Crystal record: CdLaPt2Al2 (P-3m1)

This crystal was built from MgLaPt2Al2 (P-3m1) by replacing Mg by Cd.

The geometry is from r2SCAN (our DFT code, 500 eV cutoff) under symmetry constraints. Values from the hybrid HSE06 (our DFT code), PBEsol (our DFT code) and the machine-learned potential SevenNet-l3i5 follow a separate relaxation.

Computing times, on virtual CPUs of a shared AMD EPYC server
Method | k-points | One run
r2SCAN (our DFT code) | 10×10×5 | 40 s on 1 CPU
PBEsol (our DFT code) | 10×10×5 | 29 s on 1 CPU
r2SCAN+SOC (our DFT code) | 10×10×5 | 66 s on 1 CPU
mBEEF (VASP) | 10×10×5 | not given
HSE06 (our DFT code) | 8×8×4 | 35 s on 4 CPUs
SevenNet-l3i5 | n/a | under 1 s on 1 CPU
One run is the wall time to compute the 6-atom cell from scratch, at fixed geometry with those k-points, plus any analysis of its bands, orbitals and charges, which differs between methods.

HSE06 tends to make a metal's bands too wide and its moments too large, so a GGA is often nearer to measurement. The density of states is a broadened average over interpolated bands, and can be 20% or more from the value at the Fermi level itself.

Property | r2SCAN | HSE06 | PBEsol | SevenNet-l3i5
Formation energy (eV/atom) | −0.935 | −0.982 | −0.838 | −0.868
Volume per atom (Å³) | 19.99 | 19.93 | 19.44 | 20.14
Bulk modulus (GPa) | n/a | 107 | 110 | 100
Density of states at E_F (states/eV per atom) | 0.41 | 0.35 | 0.51 | n/a
Shear modulus (GPa) | n/a | n/a | 40 | 24
Debye temperature from elasticity (K) | n/a | n/a | 250 | 196
Highest phonon at Γ (cm⁻¹) | 304 | 300 | 304 | 272

It has no band gap in r2SCAN, and the states at the Fermi level are mainly Al p and La d. It has none in HSE06 either.

At 0 K, r2SCAN finds no imaginary vibration at the zone centre.

data_CdLaPt2Al2
_symmetry_space_group_name_H-M 'P-3m1'
_symmetry_Int_Tables_number 164
_cell_length_a 4.388
_cell_length_b 4.388
_cell_length_c 7.193
_cell_angle_alpha 90
_cell_angle_beta 90
_cell_angle_gamma 120
loop_
_atom_site_label
_atom_site_fract_x
_atom_site_fract_y
_atom_site_fract_z
Cd1 0 0 0.5
Al1 0.6667 0.3333 0.3253
La1 0 0 0
Pt1 0.3333 0.6667 0.292